Computed properties of Ba2LaAg5O6 (C2/m)

Ba2LaAg5O6 was built from Ba2LaAg5S6 (C2/m) by replacing S by O.

VASP relaxed the cell in PBEsol, with PBE PAW potentials (O, Ag, Ba_sv, La), a 520 eV cutoff, Gaussian smearing of 0.02 eV. That geometry also served for the hybrid HSE06@PBE (GPAW). A copy was also relaxed with the machine-learned potential MACE-MPA-0.

Computing times, on virtual CPUs of a shared server
Method | k-points | One run
PBEsol (VASP) | 7×7×3 | not given
HSE06@PBE (GPAW) | 4×4×2 | 21 min on 8 CPUs
MACE-MPA-0 | n/a | under 1 s on 1 CPU
One run is the wall time to compute the 14-atom cell from scratch, at fixed geometry with those k-points, plus any analysis of its bands, orbitals and charges, which differs between methods.

A machine-learned potential finds that this structure, once disturbed, distorts and gains at least 25 meV per atom.

data_Ba2LaAg5O6
_symmetry_space_group_name_H-M 'C2/m'
_symmetry_Int_Tables_number 12
_cell_length_a 12.662
_cell_length_b 3.655
_cell_length_c 10.389
_cell_angle_alpha 90
_cell_angle_beta 104.05
_cell_angle_gamma 90
loop_
_atom_site_label
_atom_site_fract_x
_atom_site_fract_y
_atom_site_fract_z
O1 0.3737 0 0.2888
O2 0.1558 0 0.1066
O3 0.1094 0 0.4389
Ag1 0.3416 0 0.0602
Ag2 0.0236 0 0.7539
Ag3 0 0 0
Ba1 0.2783 0 0.6996
La1 0 0.5 0.5

Property | Method and value
Band gap (eV) | PBEsol gives 0.91, HSE06@PBE gives 2.02
Formation energy (eV/atom) | PBEsol gives −1.401, MACE-MPA-0 gives −1.445
Volume per atom (Å³) | PBEsol gives 16.66, MACE-MPA-0 gives 17.60
Bulk modulus (GPa) | MACE-MPA-0 gives 72
Harmonic-mean electron mass (m_e) | PBEsol gives 0.680

In PBEsol the gap is indirect; the valence edge is mainly O p and Ag d; the conduction edge is mainly Ag d, O p and Ag s.

At 0 K, MACE-MPA-0 finds a vibration that is very soft or unstable.